Relaxed structures: Mg3Cd2Zn2O7

In Mg3Cd2Zn2O7, one Mg atom in 9 (site 3 of 3) was replaced by Al or Cu. All runs used one cell of 42 atoms, in which the atoms and the lattice relaxed.

Mg3Cd2Zn2O7 (Cm), relaxed in r2SCAN:
{"group": "Cm", "cell": {"a": 10.976, "b": 3.306, "c": 10.038, "beta": 95.56}, "sites": [["Cd", "2a", 0.1506, 0, 0.5665], ["Cd", "2a", 0.4249, 0, 0.7235], ["Mg", "2a", 0.2069, 0.5, 0.8754], ["Mg", "2a", 0.2859, 0, 0.1445], ["Mg", "2a", 0.4948, 0.5, 0.0116], ["O", "2a", 0.0347, 0.5, 0.9166], ["O", "2a", 0.1103, 0, 0.1747], ["O", "2a", 0.1911, 0.5, 0.437], ["O", "2a", 0.2337, 0, 0.7748], ["O", "2a", 0.3193, 0.5, 0.043], ["O", "2a", 0.4013, 0, 0.3094], ["O", "2a", 0.4536, 0.5, 0.5888], ["Zn", "2a", 0.0763, 0.5, 0.2747], ["Zn", "2a", 0.3664, 0.5, 0.4095]]}

Mg3Cd2Zn2O7 (Cm), relaxed in PBEsol:
{"group": "Cm", "cell": {"a": 10.989, "b": 3.31, "c": 9.998, "beta": 95.47}, "sites": [["Cd", "2a", 0.1506, 0, 0.5662], ["Cd", "2a", 0.4251, 0, 0.723], ["Mg", "2a", 0.2071, 0.5, 0.8742], ["Mg", "2a", 0.2854, 0, 0.1453], ["Mg", "2a", 0.4941, 0.5, 0.0111], ["O", "2a", 0.0347, 0.5, 0.9158], ["O", "2a", 0.1095, 0, 0.1754], ["O", "2a", 0.1914, 0.5, 0.4373], ["O", "2a", 0.2346, 0, 0.7735], ["O", "2a", 0.3187, 0.5, 0.0432], ["O", "2a", 0.4015, 0, 0.3107], ["O", "2a", 0.4547, 0.5, 0.5893], ["Zn", "2a", 0.0759, 0.5, 0.2751], ["Zn", "2a", 0.3666, 0.5, 0.4102]]}

Mg3Cd2Zn2O7 (Cm), relaxed in r2SCAN+D3(BJ):
{"group": "Cm", "cell": {"a": 10.933, "b": 3.293, "c": 10.004, "beta": 95.53}, "sites": [["Cd", "2a", 0.1508, 0, 0.5667], ["Cd", "2a", 0.425, 0, 0.7237], ["Mg", "2a", 0.2068, 0.5, 0.8757], ["Mg", "2a", 0.2859, 0, 0.1444], ["Mg", "2a", 0.4947, 0.5, 0.0117], ["O", "2a", 0.0346, 0.5, 0.9168], ["O", "2a", 0.1104, 0, 0.1745], ["O", "2a", 0.1912, 0.5, 0.4369], ["O", "2a", 0.2334, 0, 0.7751], ["O", "2a", 0.3193, 0.5, 0.043], ["O", "2a", 0.4013, 0, 0.3091], ["O", "2a", 0.4535, 0.5, 0.5887], ["Zn", "2a", 0.0764, 0.5, 0.2746], ["Zn", "2a", 0.3666, 0.5, 0.4092]]}

Mg3Cd2Zn2O7 (Cm), relaxed in HISS:
{"group": "Cm", "cell": {"a": 10.956, "b": 3.301, "c": 9.957, "beta": 95.4}, "sites": [["Cd", "2a", 0.149, 0, 0.566], ["Cd", "2a", 0.4242, 0, 0.7232], ["Mg", "2a", 0.207, 0.5, 0.8748], ["Mg", "2a", 0.2865, 0, 0.1443], ["Mg", "2a", 0.4957, 0.5, 0.0113], ["O", "2a", 0.0345, 0.5, 0.9149], ["O", "2a", 0.1107, 0, 0.1751], ["O", "2a", 0.1905, 0.5, 0.4387], ["O", "2a", 0.2342, 0, 0.773], ["O", "2a", 0.3199, 0.5, 0.0424], ["O", "2a", 0.4015, 0, 0.3102], ["O", "2a", 0.4541, 0.5, 0.5904], ["Zn", "2a", 0.0765, 0.5, 0.275], ["Zn", "2a", 0.3656, 0.5, 0.4106]]}

Al substituting for Mg (site 3 of 3) in Mg3Cd2Zn2O7 (Cm), 1 in 9, relaxed in r2SCAN:
42
Lattice="5.4739 4.9502 0.0172 -5.4739 4.9502 -0.0172 -0.9641 0 9.9971" pbc="T T T"
O -0.426 1.659 0.795
O -0.447 4.95 0.837
O -0.426 8.242 0.795
Mg -2.387 4.95 1.227
Mg 3.128 3.319 1.251
Mg 3.128 6.582 1.251
O -2.795 3.281 2.174
O 2.702 4.95 2.228
O -2.795 6.619 2.174
Cd 0.545 1.667 2.79
Cd 0.559 4.95 2.806
Cd 0.545 8.234 2.79
O -5.35 4.95 4.113
O 0.082 3.31 4.163
O 0.082 6.59 4.163
Cd -2.109 3.305 4.291
Cd 3.408 4.95 4.33
Cd -2.109 6.595 4.291
O 2.821 3.3 5.649
O 2.821 6.6 5.649
O -2.618 4.95 5.657
Zn 0.889 3.274 5.916
Zn -4.575 4.95 5.893
Zn 0.889 6.626 5.916
O 0.389 1.641 6.958
O 0.389 8.26 6.958
O 0.52 4.95 7.083
Zn -1.556 1.672 7.219
Zn -1.556 8.228 7.219
Zn -1.522 4.95 7.253
O -1.989 3.302 8.264
O 3.296 4.95 8.298
O -1.989 6.599 8.264
Mg -3.937 3.299 8.534
Mg -3.937 6.601 8.534
Al 1.524 4.95 8.57
O 1.111 3.446 9.484
O -4.42 4.95 9.53
O 1.111 6.454 9.484
Mg -6.374 4.95 9.847
Mg -0.886 3.323 9.887
Mg -0.886 6.578 9.887

Al substituting for Mg (site 3 of 3) in Mg3Cd2Zn2O7 (Cm), 1 in 9, relaxed in PBEsol:
42
Lattice="5.4804 4.9579 0.0199 -5.4804 4.9579 -0.0199 -0.9601 0 9.954" pbc="T T T"
O -0.427 1.661 0.801
O -0.449 4.958 0.843
O -0.427 8.254 0.801
Mg -2.392 4.958 1.235
Mg 3.13 3.324 1.262
Mg 3.13 6.592 1.262
O -2.808 3.286 2.179
O 2.695 4.958 2.236
O -2.808 6.63 2.179
Cd 0.545 1.67 2.784
Cd 0.559 4.958 2.798
Cd 0.545 8.246 2.784
O 0.075 3.316 4.139
O -5.366 4.958 4.086
O 0.075 6.6 4.139
Cd -2.107 3.311 4.275
Cd 3.415 4.958 4.317
Cd -2.107 6.604 4.275
O 2.825 3.305 5.618
O -2.621 4.958 5.626
O 2.825 6.611 5.618
Zn 0.893 3.278 5.885
Zn -4.578 4.958 5.859
Zn 0.893 6.638 5.885
O 0.39 1.642 6.914
O 0.39 8.274 6.914
O 0.521 4.958 7.035
Zn -1.552 1.675 7.183
Zn -1.516 4.958 7.219
Zn -1.552 8.241 7.183
O -1.979 3.307 8.221
O -1.979 6.609 8.221
O 3.315 4.958 8.255
Mg -3.931 3.305 8.488
Al 1.535 4.958 8.527
Mg -3.931 6.611 8.488
O 1.122 3.45 9.444
O 1.122 6.466 9.444
O -4.415 4.958 9.488
Mg -6.371 4.958 9.807
Mg -0.875 3.328 9.851
Mg -0.875 6.588 9.851

Al substituting for Mg (site 3 of 3) in Mg3Cd2Zn2O7 (Cm), 1 in 9, relaxed in r2SCAN+D3(BJ):
42
Lattice="5.4522 4.931 0.0192 -5.4522 4.931 -0.0192 -0.9564 0 9.9636" pbc="T T T"
O -0.423 1.651 0.79
O -0.443 4.931 0.833
O -0.423 8.211 0.79
Mg 3.116 3.305 1.246
Mg -2.376 4.931 1.22
Mg 3.116 6.557 1.246
O -2.784 3.268 2.163
O 2.693 4.931 2.219
O -2.784 6.594 2.163
Cd 0.539 1.661 2.779
Cd 0.556 4.931 2.796
Cd 0.539 8.201 2.779
O -5.326 4.931 4.1
O 0.08 3.297 4.152
O 0.08 6.565 4.152
Cd -2.106 3.292 4.273
Cd 3.394 4.931 4.315
Cd -2.106 6.57 4.273
O 2.81 3.288 5.632
O -2.605 4.931 5.638
O 2.81 6.574 5.632
Zn 0.883 3.262 5.9
Zn -4.556 4.931 5.876
Zn 0.883 6.6 5.9
O 0.392 1.634 6.939
O 0.392 8.228 6.939
O 0.52 4.931 7.06
Zn -1.547 1.664 7.195
Zn -1.512 4.931 7.228
Zn -1.547 8.198 7.195
O -1.976 3.289 8.237
O -1.976 6.573 8.237
O 3.29 4.931 8.272
Mg -3.916 3.286 8.506
Al 1.523 4.931 8.543
Mg -3.916 6.576 8.506
O 1.112 3.431 9.453
O -4.396 4.931 9.497
O 1.112 6.431 9.453
Mg -6.341 4.931 9.809
Mg -0.875 3.309 9.854
Mg -0.875 6.553 9.854

Cu substituting for Mg (site 3 of 3) in Mg3Cd2Zn2O7 (Cm), 1 in 9, spin-polarized, relaxed in r2SCAN:
42
Lattice="5.5214 4.9964 0.0714 -5.5214 4.9964 -0.0714 -0.8743 0 9.8146" pbc="T T T"
O -0.417 1.686 0.812
O -0.429 4.996 0.804
O -0.417 8.307 0.812
Mg 3.159 3.337 1.217
Mg -2.365 4.996 1.185
Mg 3.159 6.656 1.217
O -2.758 3.319 2.164
O 2.751 4.996 2.213
O -2.758 6.674 2.164
Cd 0.612 1.69 2.732
Cd 0.6 4.996 2.722
Cd 0.612 8.303 2.732
O -5.397 4.996 3.947
O 0.146 3.346 4.074
O 0.146 6.647 4.074
Cd -2.044 3.313 4.241
Cd -2.044 6.679 4.241
Cd 3.46 4.996 4.288
O -2.643 4.996 5.489
O 2.889 3.348 5.596
O 2.889 6.645 5.596
Zn -4.602 4.996 5.725
Zn 0.936 3.338 5.863
Zn 0.936 6.655 5.863
O 0.45 1.652 6.797
O 0.45 8.341 6.797
O 0.419 4.996 6.853
Zn -1.509 1.654 7.133
Zn -1.534 4.996 7.106
Zn -1.509 8.339 7.133
O -1.948 3.331 8.083
O -1.948 6.662 8.083
O 3.592 4.996 8.236
Mg -3.903 3.349 8.329
Mg -3.903 6.644 8.329
Cu 1.644 4.996 8.393
O -4.342 4.996 9.348
O 1.185 3.295 9.377
O 1.185 6.698 9.377
Mg -0.774 3.346 9.668
Mg -6.29 4.996 9.674
Mg -0.774 6.646 9.668

Cu substituting for Mg (site 3 of 3) in Mg3Cd2Zn2O7 (Cm), 1 in 9, spin-polarized, relaxed in PBEsol:
42
Lattice="5.5274 5.0046 0.0813 -5.5274 5.0046 -0.0813 -0.8569 0 9.7615" pbc="T T T"
O -0.411 1.692 0.813
O -0.425 5.005 0.805
O -0.411 8.317 0.813
Mg 3.168 3.342 1.224
Mg -2.368 5.005 1.184
Mg 3.168 6.667 1.224
O -2.767 3.323 2.156
O 2.749 5.005 2.215
O -2.767 6.686 2.156
Cd 0.618 1.698 2.725
Cd 0.606 5.005 2.714
Cd 0.618 8.312 2.725
O -5.405 5.005 3.906
O 0.145 3.354 4.054
O 0.145 6.655 4.054
Cd -2.037 3.319 4.216
Cd -2.037 6.69 4.216
Cd 3.472 5.005 4.273
O -2.64 5.005 5.452
O 2.899 3.352 5.566
O 2.899 6.658 5.566
Zn -4.601 5.005 5.676
Zn 0.948 3.349 5.837
Zn 0.948 6.66 5.837
O 0.453 1.653 6.749
O 0.453 8.356 6.749
O 0.437 5.005 6.823
Zn -1.503 1.651 7.091
Zn -1.515 5.005 7.058
Zn -1.503 8.358 7.091
O -1.926 3.337 8.027
O -1.926 6.672 8.027
O 3.605 5.005 8.198
Mg -3.884 3.359 8.261
Mg -3.884 6.65 8.261
Cu 1.654 5.005 8.392
O 1.215 3.295 9.322
O -4.322 5.005 9.286
O 1.215 6.714 9.322
Mg -0.748 3.354 9.614
Mg -6.271 5.005 9.616
Mg -0.748 6.655 9.614

Cu substituting for Mg (site 3 of 3) in Mg3Cd2Zn2O7 (Cm), 1 in 9, spin-polarized, relaxed in r2SCAN+D3(BJ):
42
Lattice="5.5039 4.9816 0.0788 -5.5039 4.9816 -0.0788 -0.8577 0 9.7628" pbc="T T T"
O -0.411 1.683 0.806
O -0.423 4.982 0.796
O -0.411 8.281 0.806
Mg 3.154 3.326 1.21
Mg -2.353 4.982 1.174
Mg 3.154 6.637 1.21
O -2.743 3.309 2.146
O -2.743 6.654 2.146
O 2.748 4.982 2.2
Cd 0.616 1.687 2.717
Cd 0.603 4.982 2.706
Cd 0.616 8.277 2.717
O -5.376 4.982 3.918
O 0.152 3.337 4.056
O 0.152 6.626 4.056
Cd -2.032 3.302 4.216
Cd -2.032 6.661 4.216
Cd 3.451 4.982 4.267
O -2.63 4.982 5.458
O 2.885 3.339 5.575
O 2.885 6.624 5.575
Zn -4.585 4.982 5.69
Zn 0.938 3.329 5.84
Zn 0.938 6.634 5.84
O 0.454 1.646 6.766
O 0.423 4.982 6.825
O 0.454 8.318 6.766
Zn -1.498 1.647 7.098
Zn -1.525 4.982 7.068
Zn -1.498 8.316 7.098
O -1.931 3.321 8.04
O -1.931 6.642 8.04
O 3.591 4.982 8.205
Mg -3.879 3.341 8.279
Cu 1.651 4.982 8.349
Mg -3.879 6.623 8.279
O 1.196 3.283 9.328
O -4.313 4.982 9.294
O 1.196 6.68 9.328
Mg -0.754 3.337 9.614
Mg -6.253 4.982 9.617
Mg -0.754 6.626 9.614

Cu substituting for Mg (site 3 of 3) in Mg3Cd2Zn2O7 (Cm), 1 in 9, spin-polarized, relaxed in HISS:
42
Lattice="5.5028 4.9832 0.0666 -5.5028 4.9832 -0.0666 -0.8792 0 9.7734" pbc="T T T"
O -0.423 1.677 0.825
O -0.429 4.983 0.816
O -0.423 8.289 0.825
Mg 3.141 3.324 1.224
Mg -2.364 4.983 1.187
Mg 3.141 6.642 1.224
O -2.76 3.314 2.176
O 2.734 4.983 2.223
O -2.76 6.652 2.176
Cd 0.612 1.678 2.72
Cd 0.603 4.983 2.713
Cd 0.612 8.288 2.72
O -5.376 4.983 3.926
O 0.141 3.333 4.031
O 0.141 6.634 4.031
Cd -2.024 3.31 4.229
Cd -2.024 6.657 4.229
Cd 3.467 4.983 4.275
O 2.889 3.335 5.547
O -2.619 4.983 5.457
O 2.889 6.631 5.547
Zn -4.572 4.983 5.7
Zn 0.94 3.327 5.815
Zn 0.94 6.639 5.815
O 0.447 1.65 6.758
O 0.426 4.983 6.807
O 0.447 8.316 6.758
Zn -1.507 1.65 7.097
Zn -1.522 4.983 7.08
Zn -1.507 8.316 7.097
O -1.951 3.322 8.048
O -1.951 6.645 8.048
O 3.554 4.983 8.184
Mg -3.904 3.337 8.302
Mg -3.904 6.629 8.302
Cu 1.609 4.983 8.378
O 1.164 3.294 9.343
O -4.348 4.983 9.315
O 1.164 6.673 9.343
Mg -0.794 3.332 9.637
Mg -6.297 4.983 9.63
Mg -0.794 6.634 9.637
